Relaxed structures: HfTiNb2Ge2

In HfTiNb2Ge2, every Ti atom was replaced by Zr, Mo or Ta. Each began in the structure of HfTiNb2Ge2, and the atoms and the lattice relaxed within its symmetry.

HfTiNb2Ge2 (I4mm), relaxed in r2SCAN+SOC:
{"group": "I4mm", "cell": {"a": 3.813, "c": 14.55}, "sites": [["Ge", "2a", 0, 0, 0.1833], ["Ge", "2a", 0, 0, 0.4624], ["Hf", "2a", 0, 0, 0.9995], ["Nb", "4b", 0, 0.5, 0.3214], ["Ti", "2a", 0, 0, 0.6481]]}

HfTiNb2Ge2 (I4mm), relaxed in HSE06:
{"group": "I4mm", "cell": {"a": 3.809, "c": 14.521}, "sites": [["Ge", "2a", 0, 0, 0.1844], ["Ge", "2a", 0, 0, 0.4611], ["Hf", "2a", 0, 0, 0.0001], ["Nb", "4b", 0, 0.5, 0.3213], ["Ti", "2a", 0, 0, 0.6479]]}

HfZrNb2Ge2 (I4mm), relaxed in PBEsol:
{"group": "I4mm", "cell": {"a": 3.822, "c": 14.756}, "sites": [["Ge", "2a", 0, 0, 0.1869], ["Ge", "2a", 0, 0, 0.4583], ["Hf", "2a", 0, 0, 0.9997], ["Nb", "4b", 0, 0.5, 0.323], ["Zr", "2a", 0, 0, 0.6453]]}

HfZrNb2Ge2 (I4mm), relaxed in r2SCAN+SOC:
{"group": "I4mm", "cell": {"a": 3.855, "c": 14.864}, "sites": [["Ge", "2a", 0, 0, 0.1869], ["Ge", "2a", 0, 0, 0.4583], ["Hf", "2a", 0, 0, 0.9993], ["Nb", "4b", 0, 0.5, 0.3231], ["Zr", "2a", 0, 0, 0.6455]]}

HfMoNb2Ge2 (I4mm), relaxed in PBEsol:
{"group": "I4mm", "cell": {"a": 3.777, "c": 14.283}, "sites": [["Ge", "2a", 0, 0, 0.1831], ["Ge", "2a", 0, 0, 0.462], ["Hf", "2a", 0, 0, 0.9999], ["Mo", "2a", 0, 0, 0.6492], ["Nb", "4b", 0, 0.5, 0.321]]}

HfMoNb2Ge2 (I4mm), relaxed in r2SCAN+SOC:
{"group": "I4mm", "cell": {"a": 3.806, "c": 14.376}, "sites": [["Ge", "2a", 0, 0, 0.1829], ["Ge", "2a", 0, 0, 0.4621], ["Hf", "2a", 0, 0, 0.0001], ["Mo", "2a", 0, 0, 0.6491], ["Nb", "4b", 0, 0.5, 0.321]]}

HfTaNb2Ge2 (I4mm), relaxed in PBEsol:
{"group": "I4mm", "cell": {"a": 3.789, "c": 14.453}, "sites": [["Ge", "2a", 0, 0, 0.185], ["Ge", "2a", 0, 0, 0.46], ["Hf", "2a", 0, 0, 0.0003], ["Nb", "4b", 0, 0.5, 0.3217], ["Ta", "2a", 0, 0, 0.6474]]}

HfTaNb2Ge2 (I4mm), relaxed in r2SCAN+SOC:
{"group": "I4mm", "cell": {"a": 3.816, "c": 14.538}, "sites": [["Ge", "2a", 0, 0, 0.1848], ["Ge", "2a", 0, 0, 0.4603], ["Hf", "2a", 0, 0, 0.0005], ["Nb", "4b", 0, 0.5, 0.3216], ["Ta", "2a", 0, 0, 0.6474]]}

HfTaNb2Ge2 (I4mm), relaxed in HSE06:
{"group": "I4mm", "cell": {"a": 3.811, "c": 14.519}, "sites": [["Ge", "2a", 0, 0, 0.1855], ["Ge", "2a", 0, 0, 0.4593], ["Hf", "2a", 0, 0, 0.0006], ["Nb", "4b", 0, 0.5, 0.3216], ["Ta", "2a", 0, 0, 0.6476]]}
